Tetragonal MnPd2PtNi4 from first principles

MnPd2PtNi4 was built from MnFe2PtNi4 (P4/mmm; itself made from NiFe by substitution) by replacing Fe by Pd.

How was it computed?
The geometry is from PBEsol (VASP, 500 eV cutoff) under symmetry constraints. Single-point runs followed with the hybrid HSE06 (our DFT code).

Computing times, on virtual CPUs of a shared AMD EPYC server
Method | k-points | One run
PBEsol (VASP) | 11×11×5 | not given
mBEEF (VASP) | 11×11×5 | not given
r2SCAN (our DFT code) | 11×11×5 | 2.3 min on 2 CPUs
HSE06 (our DFT code) | 9×9×4 | 73 s on 12 CPUs
PBEsol+DMFT (w2dynamics) | 12×12×6 | not given
One run is the wall time to compute the 8-atom cell from scratch, at fixed geometry with those k-points, plus any analysis of its bands, orbitals and charges, which differs between methods. DMFT's k-points and times are for primitive cells, which can have fewer atoms, and one run covers its bands and all the iterations of its loop.

The formation energy's elemental references include antiferromagnetic fcc Mn. The anisotropy is the energy with the spins across an axis, as a mean over such directions, less that with them along it. Here that axis is the crystal's main axis of symmetry. It is the spin-orbit part alone, with no dipolar or shape energy, for a perfectly ordered crystal at 0 K, from the magnetic force theorem on a finer k-mesh than the one listed (in the first method, 17×17×9). In tests on 17 metals, PBEsol gave the measured sign for 16, but came within a factor of two for only 10. HSE06 tends to make a metal's bands too wide and its moments too large, so a GGA is often nearer to measurement. Bulk MnPd2PtNi4 was computed with parallel spins. At its relaxed geometry under PBEsol, one antiparallel start ends within 15 meV per magnetic atom, so the true order is left open.

Where are the atoms?
The crystal is tetragonal (P4/mmm). Its primitive cell in extended XYZ format, in Å:
8
Lattice="3.7189 0 0 0 3.7189 0 0 0 7.1852" pbc="T T T"
Mn 1.859 1.859 0
Pd 0 0 0
Pd 0 0 3.593
Ni 0 1.859 1.772
Ni 0 1.859 5.413
Ni 1.859 0 1.772
Ni 1.859 0 5.413
Pt 1.859 1.859 3.593

What is known of its stability?
At 0 K, PBEsol in our DFT code finds no imaginary vibration at the zone centre.

What does the calculation predict?
Method | Formation energy (eV/atom) | Spin moment per atom (μB) | Volume per atom (Å³) | Magnetocrystalline anisotropy (positive for an easy axis), in meV/atom
PBEsol | −0.039 | 0.84 | 12.42 | −0.162
HSE06 | n/a | 1.02 | n/a | n/a

It has no band gap in PBEsol, and the states at the Fermi level are mainly Ni d. It has none in HSE06 either. LDA in our DFT code disagrees on the magnetocrystalline anisotropy (positive for an easy axis), giving −0.009 meV/atom. r2SCAN in our DFT code disagrees on the magnetocrystalline anisotropy (positive for an easy axis), giving −0.278 meV/atom. Dynamical mean-field theory (PBEsol+DMFT in w2dynamics; U = 6 eV and J = 0.76 eV on Mn d; U = 8.5 eV and J = 0.93 eV on Ni d; U = 5.1 eV and J = 0.7 eV on Pd d) describes the paramagnet at 600 K. Such results depend on U and J. The paramagnet is a metal whose carriers scatter off the localised d electrons of Mn, so no mass enhancement is given. It has unscreened d moments of up to 3.8 μB.